Relaxed structures: C4H8N2O2Se

A uniaxial stress strained C4H8N2O2Se along [010]. Positive strain is tensile. The atoms and the rest of the lattice relaxed, so that the only stress is the imposed one.

C4H8N2O2Se (P-1), -3% uniaxial strain along [010], relaxed in HSE06+D3 (VASP):
{"group": "P-1", "cell": {"a": 6.009, "b": 6.919, "c": 8.643, "alpha": 102.86, "beta": 90.81, "gamma": 107.53}, "sites": [["C", "2i", 0.004, 0.9919, 0.7247], ["C", "2i", 0.265, 0.5928, 0.8741], ["C", "2i", 0.4556, 0.2274, 0.4762], ["C", "2i", 0.4938, 0.2611, 0.3243], ["H", "2i", 0.0395, 0.89, 0.6193], ["H", "2i", 0.0443, 0.8789, 0.3019], ["H", "2i", 0.0788, 0.5136, 0.8737], ["H", "2i", 0.1593, 0.0511, 0.8087], ["H", "2i", 0.166, 0.5822, 0.6349], ["H", "2i", 0.2836, 0.1583, 0.5092], ["H", "2i", 0.3161, 0.7345, 0.9702], ["H", "2i", 0.3627, 0.4896, 0.8951], ["N", "2i", 0.3029, 0.6394, 0.7202], ["N", "2i", 0.3723, 0.7169, 0.4033], ["O", "2i", 0.1609, 0.6418, 0.4287], ["O", "2i", 0.425, 0.7431, 0.2689], ["Se", "2i", 0.2382, 0.1666, 0.1673]]}

C4H8N2O2Se (P-1), -3% uniaxial strain along [010], relaxed in rVV10 (our DFT code):
{"group": "P-1", "cell": {"a": 5.96, "b": 6.789, "c": 8.611, "alpha": 103.35, "beta": 90.47, "gamma": 106.32}, "sites": [["C", "2i", 0.0105, 0.0002, 0.7265], ["C", "2i", 0.2629, 0.5946, 0.8807], ["C", "2i", 0.4534, 0.2271, 0.4753], ["C", "2i", 0.4925, 0.2595, 0.3212], ["H", "2i", 0.0446, 0.8683, 0.298], ["H", "2i", 0.0453, 0.8951, 0.6184], ["H", "2i", 0.075, 0.5181, 0.8811], ["H", "2i", 0.1637, 0.5835, 0.638], ["H", "2i", 0.1676, 0.0597, 0.8098], ["H", "2i", 0.2801, 0.1587, 0.5092], ["H", "2i", 0.3156, 0.7397, 0.9779], ["H", "2i", 0.3611, 0.486, 0.9001], ["N", "2i", 0.3017, 0.6413, 0.7244], ["N", "2i", 0.3739, 0.7155, 0.402], ["O", "2i", 0.1575, 0.6396, 0.4281], ["O", "2i", 0.428, 0.7397, 0.2638], ["Se", "2i", 0.2323, 0.1646, 0.1615]]}

C4H8N2O2Se (P-1), -3% uniaxial strain along [010], relaxed in r2SCAN+D3(BJ) (our DFT code):
{"group": "P-1", "cell": {"a": 5.909, "b": 6.781, "c": 8.64, "alpha": 102.63, "beta": 90.96, "gamma": 106.21}, "sites": [["C", "2i", 0.0083, 0.9959, 0.7256], ["C", "2i", 0.2647, 0.5912, 0.8765], ["C", "2i", 0.453, 0.2267, 0.4745], ["C", "2i", 0.4915, 0.2608, 0.3223], ["H", "2i", 0.0449, 0.8916, 0.6206], ["H", "2i", 0.046, 0.874, 0.3014], ["H", "2i", 0.0773, 0.5122, 0.8756], ["H", "2i", 0.1651, 0.0559, 0.8089], ["H", "2i", 0.1661, 0.5809, 0.6361], ["H", "2i", 0.2804, 0.1557, 0.5077], ["H", "2i", 0.3139, 0.7348, 0.9717], ["H", "2i", 0.3661, 0.4861, 0.8978], ["N", "2i", 0.3033, 0.6383, 0.7219], ["N", "2i", 0.3732, 0.7147, 0.4039], ["O", "2i", 0.1599, 0.636, 0.429], ["O", "2i", 0.4259, 0.7415, 0.2691], ["Se", "2i", 0.2339, 0.1649, 0.1644]]}

C4H8N2O2Se (P-1), -3% uniaxial strain along [010], relaxed in r2SCAN+rVV10 (our DFT code):
{"group": "P-1", "cell": {"a": 5.876, "b": 6.718, "c": 8.627, "alpha": 102.38, "beta": 90.97, "gamma": 105.79}, "sites": [["C", "2i", 0.0094, 0.9952, 0.7265], ["C", "2i", 0.2633, 0.588, 0.877], ["C", "2i", 0.4517, 0.2265, 0.4738], ["C", "2i", 0.4912, 0.262, 0.3216], ["H", "2i", 0.0449, 0.8726, 0.3003], ["H", "2i", 0.0456, 0.89, 0.6211], ["H", "2i", 0.0751, 0.5084, 0.8757], ["H", "2i", 0.1659, 0.5782, 0.636], ["H", "2i", 0.1671, 0.0537, 0.8095], ["H", "2i", 0.2785, 0.1538, 0.5066], ["H", "2i", 0.3108, 0.7326, 0.9721], ["H", "2i", 0.366, 0.4821, 0.8992], ["N", "2i", 0.303, 0.6357, 0.7222], ["N", "2i", 0.3747, 0.7149, 0.4042], ["O", "2i", 0.1609, 0.6341, 0.4289], ["O", "2i", 0.4278, 0.7438, 0.2695], ["Se", "2i", 0.234, 0.1659, 0.1629]]}

C4H8N2O2Se (P-1), -1.5% uniaxial strain along [010], relaxed in HSE06+D3 (VASP):
{"group": "P-1", "cell": {"a": 5.959, "b": 7.023, "c": 8.648, "alpha": 103.7, "beta": 90.48, "gamma": 107.22}, "sites": [["C", "2i", 0.0057, 0.9942, 0.7251], ["C", "2i", 0.2671, 0.5952, 0.8739], ["C", "2i", 0.456, 0.2273, 0.4763], ["C", "2i", 0.4932, 0.2601, 0.3246], ["H", "2i", 0.0435, 0.8946, 0.6184], ["H", "2i", 0.0464, 0.8793, 0.2995], ["H", "2i", 0.0802, 0.5162, 0.8739], ["H", "2i", 0.1619, 0.0541, 0.8093], ["H", "2i", 0.1651, 0.5833, 0.6353], ["H", "2i", 0.2833, 0.1595, 0.5098], ["H", "2i", 0.3174, 0.7352, 0.9712], ["H", "2i", 0.3674, 0.494, 0.8929], ["N", "2i", 0.3033, 0.641, 0.7202], ["N", "2i", 0.3701, 0.717, 0.4036], ["O", "2i", 0.1576, 0.6435, 0.4297], ["O", "2i", 0.4224, 0.7421, 0.2691], ["Se", "2i", 0.2353, 0.1649, 0.168]]}

C4H8N2O2Se (P-1), -1.5% uniaxial strain along [010], relaxed in rVV10 (our DFT code):
{"group": "P-1", "cell": {"a": 5.914, "b": 6.892, "c": 8.611, "alpha": 75.57, "beta": 89.99, "gamma": 74.03}, "sites": [["C", "2i", 0.0111, 0.9974, 0.7266], ["C", "2i", 0.2648, 0.4017, 0.8807], ["C", "2i", 0.4542, 0.7728, 0.4759], ["C", "2i", 0.4923, 0.7417, 0.3217], ["H", "2i", 0.0478, 0.1314, 0.2953], ["H", "2i", 0.048, 0.1004, 0.6166], ["H", "2i", 0.0763, 0.4774, 0.8818], ["H", "2i", 0.1627, 0.415, 0.6384], ["H", "2i", 0.169, 0.9373, 0.8099], ["H", "2i", 0.2803, 0.8401, 0.5102], ["H", "2i", 0.3171, 0.2579, 0.9792], ["H", "2i", 0.3653, 0.5085, 0.8979], ["N", "2i", 0.3019, 0.3565, 0.7244], ["N", "2i", 0.3717, 0.2851, 0.4018], ["O", "2i", 0.1546, 0.36, 0.4285], ["O", "2i", 0.4254, 0.262, 0.2633], ["Se", "2i", 0.2299, 0.8372, 0.1626]]}

C4H8N2O2Se (P-1), -1.5% uniaxial strain along [010], relaxed in r2SCAN+D3(BJ) (our DFT code):
{"group": "P-1", "cell": {"a": 5.856, "b": 6.884, "c": 8.648, "alpha": 103.46, "beta": 90.62, "gamma": 105.95}, "sites": [["C", "2i", 0.0099, 0.9986, 0.7263], ["C", "2i", 0.2657, 0.5945, 0.8764], ["C", "2i", 0.4537, 0.2266, 0.4747], ["C", "2i", 0.4915, 0.2594, 0.3225], ["H", "2i", 0.0484, 0.8743, 0.2989], ["H", "2i", 0.0492, 0.8968, 0.62], ["H", "2i", 0.0774, 0.5154, 0.8758], ["H", "2i", 0.164, 0.5829, 0.6367], ["H", "2i", 0.1676, 0.0595, 0.8098], ["H", "2i", 0.28, 0.158, 0.5084], ["H", "2i", 0.3138, 0.7364, 0.9728], ["H", "2i", 0.3701, 0.4918, 0.896], ["N", "2i", 0.3027, 0.6408, 0.7222], ["N", "2i", 0.3706, 0.7152, 0.4043], ["O", "2i", 0.1557, 0.6398, 0.4303], ["O", "2i", 0.423, 0.7396, 0.2691], ["Se", "2i", 0.2313, 0.1631, 0.1651]]}

C4H8N2O2Se (P-1), -1.5% uniaxial strain along [010], relaxed in r2SCAN+rVV10 (our DFT code):
{"group": "P-1", "cell": {"a": 5.824, "b": 6.82, "c": 8.631, "alpha": 103.21, "beta": 90.58, "gamma": 105.54}, "sites": [["C", "2i", 0.0107, 0.9977, 0.7272], ["C", "2i", 0.2636, 0.5914, 0.877], ["C", "2i", 0.4525, 0.2266, 0.4741], ["C", "2i", 0.4915, 0.2607, 0.3218], ["H", "2i", 0.0475, 0.8729, 0.2975], ["H", "2i", 0.0496, 0.8951, 0.6204], ["H", "2i", 0.0746, 0.5117, 0.8759], ["H", "2i", 0.1636, 0.5803, 0.6366], ["H", "2i", 0.1691, 0.0568, 0.8104], ["H", "2i", 0.2781, 0.1565, 0.5075], ["H", "2i", 0.3099, 0.7343, 0.9732], ["H", "2i", 0.3693, 0.488, 0.8976], ["N", "2i", 0.3021, 0.6383, 0.7225], ["N", "2i", 0.3721, 0.7154, 0.4046], ["O", "2i", 0.1566, 0.6384, 0.4303], ["O", "2i", 0.425, 0.7414, 0.2693], ["Se", "2i", 0.2319, 0.1645, 0.1637]]}

C4H8N2O2Se (P-1), +1.5% uniaxial strain along [010], relaxed in HSE06+D3 (VASP):
{"group": "P-1", "cell": {"a": 5.896, "b": 7.229, "c": 8.649, "alpha": 74.52, "beta": 89.72, "gamma": 73.04}, "sites": [["C", "2i", 0.0072, 0.0029, 0.725], ["C", "2i", 0.2706, 0.3997, 0.8731], ["C", "2i", 0.4577, 0.7724, 0.4775], ["C", "2i", 0.4927, 0.7416, 0.3256], ["H", "2i", 0.0476, 0.099, 0.6153], ["H", "2i", 0.0508, 0.119, 0.2954], ["H", "2i", 0.0831, 0.479, 0.8735], ["H", "2i", 0.1637, 0.4141, 0.6353], ["H", "2i", 0.1649, 0.9418, 0.8091], ["H", "2i", 0.2843, 0.8383, 0.5119], ["H", "2i", 0.3191, 0.2622, 0.973], ["H", "2i", 0.3755, 0.4965, 0.889], ["N", "2i", 0.3039, 0.3558, 0.7198], ["N", "2i", 0.3656, 0.2842, 0.4032], ["O", "2i", 0.152, 0.3557, 0.4306], ["O", "2i", 0.4163, 0.2619, 0.2678], ["Se", "2i", 0.231, 0.8375, 0.17]]}

C4H8N2O2Se (P-1), +1.5% uniaxial strain along [010], relaxed in rVV10 (our DFT code):
{"group": "P-1", "cell": {"a": 5.826, "b": 7.096, "c": 8.632, "alpha": 73.81, "beta": 89.38, "gamma": 74.36}, "sites": [["C", "2i", 0.014, 0.9923, 0.7271], ["C", "2i", 0.2691, 0.3956, 0.8802], ["C", "2i", 0.4559, 0.7728, 0.4766], ["C", "2i", 0.4916, 0.7443, 0.3225], ["H", "2i", 0.0521, 0.1312, 0.2906], ["H", "2i", 0.0542, 0.0916, 0.6146], ["H", "2i", 0.0794, 0.4725, 0.8818], ["H", "2i", 0.1599, 0.4119, 0.6392], ["H", "2i", 0.1741, 0.9303, 0.8105], ["H", "2i", 0.2804, 0.8369, 0.5121], ["H", "2i", 0.3193, 0.2543, 0.9811], ["H", "2i", 0.3759, 0.4973, 0.8937], ["N", "2i", 0.3021, 0.3521, 0.7245], ["N", "2i", 0.366, 0.2856, 0.4021], ["O", "2i", 0.1466, 0.3561, 0.4306], ["O", "2i", 0.4183, 0.2667, 0.2627], ["Se", "2i", 0.2237, 0.8416, 0.1645]]}

C4H8N2O2Se (P-1), +1.5% uniaxial strain along [010], relaxed in r2SCAN+D3(BJ) (our DFT code):
{"group": "P-1", "cell": {"a": 5.783, "b": 7.087, "c": 8.649, "alpha": 105.19, "beta": 90.01, "gamma": 105.63}, "sites": [["C", "2i", 0.0124, 0.0024, 0.7259], ["C", "2i", 0.2697, 0.6026, 0.8762], ["C", "2i", 0.4553, 0.2267, 0.4762], ["C", "2i", 0.4908, 0.2564, 0.3237], ["H", "2i", 0.0521, 0.8756, 0.2958], ["H", "2i", 0.0547, 0.9039, 0.6171], ["H", "2i", 0.0806, 0.5232, 0.876], ["H", "2i", 0.1621, 0.587, 0.637], ["H", "2i", 0.1717, 0.0649, 0.8097], ["H", "2i", 0.2804, 0.1612, 0.5111], ["H", "2i", 0.316, 0.7423, 0.9747], ["H", "2i", 0.3792, 0.5047, 0.8931], ["N", "2i", 0.3033, 0.6461, 0.722], ["N", "2i", 0.3657, 0.7141, 0.4034], ["O", "2i", 0.1491, 0.6421, 0.4309], ["O", "2i", 0.4167, 0.7346, 0.2672], ["Se", "2i", 0.2259, 0.159, 0.1671]]}

C4H8N2O2Se (P-1), +1.5% uniaxial strain along [010], relaxed in r2SCAN+rVV10 (our DFT code):
{"group": "P-1", "cell": {"a": 5.753, "b": 7.021, "c": 8.633, "alpha": 75.0, "beta": 89.85, "gamma": 74.72}, "sites": [["C", "2i", 0.0127, 0.9978, 0.7274], ["C", "2i", 0.2664, 0.4003, 0.877], ["C", "2i", 0.4539, 0.7733, 0.4754], ["C", "2i", 0.4912, 0.7423, 0.3228], ["H", "2i", 0.0519, 0.1263, 0.2938], ["H", "2i", 0.0558, 0.0966, 0.618], ["H", "2i", 0.0765, 0.4804, 0.8763], ["H", "2i", 0.161, 0.4152, 0.6372], ["H", "2i", 0.1723, 0.9365, 0.8111], ["H", "2i", 0.278, 0.8398, 0.51], ["H", "2i", 0.3107, 0.2597, 0.9754], ["H", "2i", 0.3769, 0.499, 0.8947], ["N", "2i", 0.3019, 0.3562, 0.7224], ["N", "2i", 0.3678, 0.2855, 0.4038], ["O", "2i", 0.1504, 0.3589, 0.431], ["O", "2i", 0.42, 0.2636, 0.2677], ["Se", "2i", 0.2273, 0.8394, 0.1656]]}

C4H8N2O2Se (P-1), +3% uniaxial strain along [010], relaxed in HSE06+D3 (VASP):
{"group": "P-1", "cell": {"a": 5.87, "b": 7.335, "c": 8.638, "alpha": 73.6, "beta": 89.02, "gamma": 73.19}, "sites": [["C", "2i", 0.0054, 0.0018, 0.7252], ["C", "2i", 0.2691, 0.3965, 0.8732], ["C", "2i", 0.4585, 0.7721, 0.4783], ["C", "2i", 0.494, 0.7424, 0.3262], ["H", "2i", 0.0483, 0.0961, 0.614], ["H", "2i", 0.0553, 0.1178, 0.2932], ["H", "2i", 0.0811, 0.4746, 0.8742], ["H", "2i", 0.1621, 0.4125, 0.6353], ["H", "2i", 0.1629, 0.9402, 0.8096], ["H", "2i", 0.2844, 0.8367, 0.5133], ["H", "2i", 0.3172, 0.2602, 0.9743], ["H", "2i", 0.3748, 0.4922, 0.8875], ["N", "2i", 0.3024, 0.3539, 0.7197], ["N", "2i", 0.3647, 0.2846, 0.4025], ["O", "2i", 0.1504, 0.3552, 0.4304], ["O", "2i", 0.4163, 0.2631, 0.2668], ["Se", "2i", 0.2321, 0.8386, 0.1707]]}

C4H8N2O2Se (P-1), +3% uniaxial strain along [010], relaxed in rVV10 (our DFT code):
{"group": "P-1", "cell": {"a": 5.79, "b": 7.201, "c": 8.625, "alpha": 73.08, "beta": 88.87, "gamma": 74.55}, "sites": [["C", "2i", 0.0134, 0.992, 0.7272], ["C", "2i", 0.2687, 0.3946, 0.8796], ["C", "2i", 0.4568, 0.7728, 0.4772], ["C", "2i", 0.4924, 0.7448, 0.323], ["H", "2i", 0.0552, 0.0897, 0.6133], ["H", "2i", 0.0554, 0.1293, 0.2888], ["H", "2i", 0.0789, 0.4727, 0.8809], ["H", "2i", 0.1585, 0.4112, 0.6389], ["H", "2i", 0.1739, 0.9299, 0.8105], ["H", "2i", 0.2808, 0.8365, 0.5131], ["H", "2i", 0.3161, 0.2551, 0.9818], ["H", "2i", 0.3788, 0.4934, 0.8918], ["N", "2i", 0.3011, 0.3513, 0.7241], ["N", "2i", 0.3644, 0.2856, 0.4017], ["O", "2i", 0.1441, 0.3556, 0.4307], ["O", "2i", 0.4169, 0.2673, 0.262], ["Se", "2i", 0.2237, 0.8424, 0.1651]]}

C4H8N2O2Se (P-1), +3% uniaxial strain along [010], relaxed in r2SCAN+D3(BJ) (our DFT code):
{"group": "P-1", "cell": {"a": 5.752, "b": 7.192, "c": 8.635, "alpha": 74.0, "beta": 89.33, "gamma": 74.55}, "sites": [["C", "2i", 0.0106, 0.9975, 0.7259], ["C", "2i", 0.2678, 0.3958, 0.8759], ["C", "2i", 0.4564, 0.7733, 0.477], ["C", "2i", 0.4923, 0.744, 0.3243], ["H", "2i", 0.0551, 0.0942, 0.6155], ["H", "2i", 0.0564, 0.1224, 0.294], ["H", "2i", 0.0785, 0.4752, 0.8758], ["H", "2i", 0.1604, 0.4121, 0.6366], ["H", "2i", 0.1698, 0.9349, 0.8097], ["H", "2i", 0.281, 0.8384, 0.5123], ["H", "2i", 0.3121, 0.2577, 0.9757], ["H", "2i", 0.3794, 0.4916, 0.8915], ["N", "2i", 0.3016, 0.3528, 0.7216], ["N", "2i", 0.3646, 0.2859, 0.4027], ["O", "2i", 0.1473, 0.3578, 0.4306], ["O", "2i", 0.4163, 0.2657, 0.2662], ["Se", "2i", 0.2273, 0.8415, 0.1678]]}

C4H8N2O2Se (P-1), +3% uniaxial strain along [010], relaxed in r2SCAN+rVV10 (our DFT code):
{"group": "P-1", "cell": {"a": 5.718, "b": 7.124, "c": 8.626, "alpha": 74.24, "beta": 89.35, "gamma": 74.9}, "sites": [["C", "2i", 0.0121, 0.9972, 0.7273], ["C", "2i", 0.2661, 0.3982, 0.8767], ["C", "2i", 0.4551, 0.7735, 0.4761], ["C", "2i", 0.4921, 0.7432, 0.3233], ["H", "2i", 0.055, 0.1249, 0.292], ["H", "2i", 0.0568, 0.0943, 0.6165], ["H", "2i", 0.0759, 0.4785, 0.8761], ["H", "2i", 0.1594, 0.4139, 0.6371], ["H", "2i", 0.1721, 0.9359, 0.8109], ["H", "2i", 0.2786, 0.8392, 0.5111], ["H", "2i", 0.3087, 0.2591, 0.9763], ["H", "2i", 0.3792, 0.4945, 0.8931], ["N", "2i", 0.3008, 0.3547, 0.7222], ["N", "2i", 0.3659, 0.2857, 0.4034], ["O", "2i", 0.1476, 0.3581, 0.4311], ["O", "2i", 0.4183, 0.2649, 0.2668], ["Se", "2i", 0.2272, 0.8406, 0.1663]]}

C4H8N2O2Se (P-1), +3% uniaxial strain along [010], other dimensions held, relaxed in HSE06+D3 (VASP):
{"group": "P-1", "cell": {"a": 5.937, "b": 7.347, "c": 8.68, "alpha": 74.65, "beta": 89.84, "gamma": 72.46}, "sites": [["C", "2i", 0.0062, 0.0047, 0.7234], ["C", "2i", 0.2709, 0.3987, 0.8712], ["C", "2i", 0.4593, 0.7726, 0.4782], ["C", "2i", 0.4935, 0.7419, 0.3269], ["H", "2i", 0.0459, 0.099, 0.6142], ["H", "2i", 0.0511, 0.1149, 0.2971], ["H", "2i", 0.0838, 0.4775, 0.8717], ["H", "2i", 0.1632, 0.4121, 0.6346], ["H", "2i", 0.1635, 0.9435, 0.8075], ["H", "2i", 0.2865, 0.8375, 0.5128], ["H", "2i", 0.321, 0.2634, 0.971], ["H", "2i", 0.3743, 0.4942, 0.8866], ["N", "2i", 0.3036, 0.3545, 0.7186], ["N", "2i", 0.3638, 0.2828, 0.4031], ["O", "2i", 0.1509, 0.3529, 0.4307], ["O", "2i", 0.4142, 0.2607, 0.2683], ["Se", "2i", 0.2314, 0.8367, 0.1721]]}

C4H8N2O2Se (P-1), +3% uniaxial strain along [010], other dimensions held, relaxed in rVV10 (our DFT code):
{"group": "P-1", "cell": {"a": 5.881, "b": 7.21, "c": 8.651, "alpha": 74.2, "beta": 89.66, "gamma": 73.63}, "sites": [["C", "2i", 0.0137, 0.9954, 0.7249], ["C", "2i", 0.2708, 0.3952, 0.8783], ["C", "2i", 0.4572, 0.772, 0.4779], ["C", "2i", 0.4916, 0.7436, 0.3242], ["H", "2i", 0.0513, 0.1255, 0.294], ["H", "2i", 0.0533, 0.0928, 0.6135], ["H", "2i", 0.082, 0.4723, 0.8799], ["H", "2i", 0.1605, 0.4107, 0.6381], ["H", "2i", 0.173, 0.9328, 0.8088], ["H", "2i", 0.2827, 0.8351, 0.5138], ["H", "2i", 0.3222, 0.2561, 0.9788], ["H", "2i", 0.3762, 0.4947, 0.8924], ["N", "2i", 0.3029, 0.3517, 0.723], ["N", "2i", 0.3643, 0.285, 0.4013], ["O", "2i", 0.146, 0.3541, 0.4302], ["O", "2i", 0.4156, 0.2665, 0.2622], ["Se", "2i", 0.2233, 0.8396, 0.1668]]}

C4H8N2O2Se (P-1), +3% uniaxial strain along [010], other dimensions held, relaxed in r2SCAN+D3(BJ) (our DFT code):
{"group": "P-1", "cell": {"a": 5.834, "b": 7.202, "c": 8.675, "alpha": 105.02, "beta": 90.28, "gamma": 106.29}, "sites": [["C", "2i", 0.0125, 0.9994, 0.724], ["C", "2i", 0.2728, 0.6026, 0.874], ["C", "2i", 0.4567, 0.2274, 0.4774], ["C", "2i", 0.4904, 0.2574, 0.3255], ["H", "2i", 0.0516, 0.8809, 0.2976], ["H", "2i", 0.054, 0.9033, 0.6156], ["H", "2i", 0.0844, 0.5234, 0.8741], ["H", "2i", 0.163, 0.5879, 0.6358], ["H", "2i", 0.1712, 0.0622, 0.8081], ["H", "2i", 0.2828, 0.1626, 0.5125], ["H", "2i", 0.3209, 0.7402, 0.9724], ["H", "2i", 0.381, 0.5065, 0.8905], ["N", "2i", 0.3046, 0.6463, 0.7204], ["N", "2i", 0.3636, 0.7146, 0.4028], ["O", "2i", 0.1483, 0.6428, 0.4303], ["O", "2i", 0.4132, 0.7358, 0.2672], ["Se", "2i", 0.2244, 0.162, 0.17]]}

C4H8N2O2Se (P-1), +3% uniaxial strain along [010], other dimensions held, relaxed in r2SCAN+rVV10 (our DFT code):
{"group": "P-1", "cell": {"a": 5.803, "b": 7.134, "c": 8.645, "alpha": 104.78, "beta": 90.17, "gamma": 105.95}, "sites": [["C", "2i", 0.0134, 0.9984, 0.7248], ["C", "2i", 0.2704, 0.599, 0.875], ["C", "2i", 0.4552, 0.2273, 0.4769], ["C", "2i", 0.4904, 0.2588, 0.3247], ["H", "2i", 0.0504, 0.8799, 0.2968], ["H", "2i", 0.0549, 0.9013, 0.6158], ["H", "2i", 0.0815, 0.5185, 0.8744], ["H", "2i", 0.1624, 0.5855, 0.6359], ["H", "2i", 0.1729, 0.06, 0.8086], ["H", "2i", 0.2806, 0.161, 0.5117], ["H", "2i", 0.3161, 0.7375, 0.9735], ["H", "2i", 0.3802, 0.5025, 0.8924], ["N", "2i", 0.3039, 0.6435, 0.7208], ["N", "2i", 0.3655, 0.7147, 0.4028], ["O", "2i", 0.1494, 0.6413, 0.4302], ["O", "2i", 0.4159, 0.7375, 0.267], ["Se", "2i", 0.225, 0.1634, 0.1682]]}
